Crystal record: PbNb6Se16 (Amm2)

PbNb6Se16 was modelled from SrNb6O16 (Amm2) by replacing Sr by Pb, then replacing O by Se.

We optimised the atoms and lattice with plane-wave r2SCAN in our DFT code, keeping the symmetry. We then ran the hybrid HSE06 (our DFT code) on the result. For comparison we relaxed it with PBEsol (our DFT code) and the machine-learned potential SevenNet-l3i5.

Computing times, on virtual CPUs of a shared AMD EPYC server
Method | k-points | One run
r2SCAN (our DFT code) | 6×3×3 | 4.3 min on 2 CPUs
r2SCAN (VASP) | 6×3×3 | not given
PBEsol (our DFT code) | 6×3×3 | 2.7 min on 2 CPUs
r2SCAN (our DFT code, second run) | 6×3×3 | 2.7 min on 2 CPUs
TASK (VASP) | 6×3×3 | not given
HISS (our DFT code) | 4×2×2 | 4.9 min on 6 CPUs
HSE06 (our DFT code) | 6×3×3 | 6.4 min on 16 CPUs
SevenNet-l3i5 | n/a | under 1 s on 1 CPU
One run is the wall time to compute the 23-atom cell from scratch, at fixed geometry with those k-points, plus any analysis of its bands, orbitals and charges, which differs between methods.

A machine-learned potential finds that this structure, once disturbed, distorts and gains at least 44 meV per atom. HSE06 tends to make a metal's bands too wide and its moments too large, so a GGA is often nearer to measurement. The density of states is a broadened average over interpolated bands, and can be 20% or more from the value at the Fermi level itself.

The crystal is orthorhombic (Amm2). Its primitive cell in POSCAR format:
PbNb6Se16
1.0
4.9483 0 0
0 6.6983 9.185
0 -6.6983 9.185
Se Pb Nb
16 1 6
Direct
0 0.8278 0.8278
0 0.608 0.608
0.5 0.4614 0.4614
0.5 0.1155 0.1155
0 0.9391 0.3018
0 0.3018 0.9391
0 0.2125 0.599
0 0.599 0.2125
0.5 0.5832 0.8566
0.5 0.8566 0.5832
0.5 0.8103 0.0545
0.5 0.0545 0.8103
0.5 0.1671 0.3997
0.5 0.3997 0.1671
0.5 0.3714 0.7407
0.5 0.7407 0.3714
0 0.99 0.99
0.5 0.8072 0.8072
0.5 0.6053 0.6053
0.5 0.987 0.3356
0.5 0.3356 0.987
0.5 0.2249 0.6062
0.5 0.6062 0.2249

Method | Formation energy (eV/atom) | Volume per atom (Å³) | Density of states within 0.4 eV of E_F (states/eV per atom)
r2SCAN | −0.572 | 26.47 | 0.43
HSE06 | n/a | n/a | 0.29
PBEsol | −0.447 | 25.38 | 0.48
SevenNet-l3i5 | −0.479 | 27.10 | n/a

It has no band gap in r2SCAN, and the states at the Fermi level are mainly Se p and Nb d. It has none in HSE06 either.

At 0 K, SevenNet-l3i5 finds it unstable, with imaginary vibration at the zone centre (down to 40i cm⁻¹).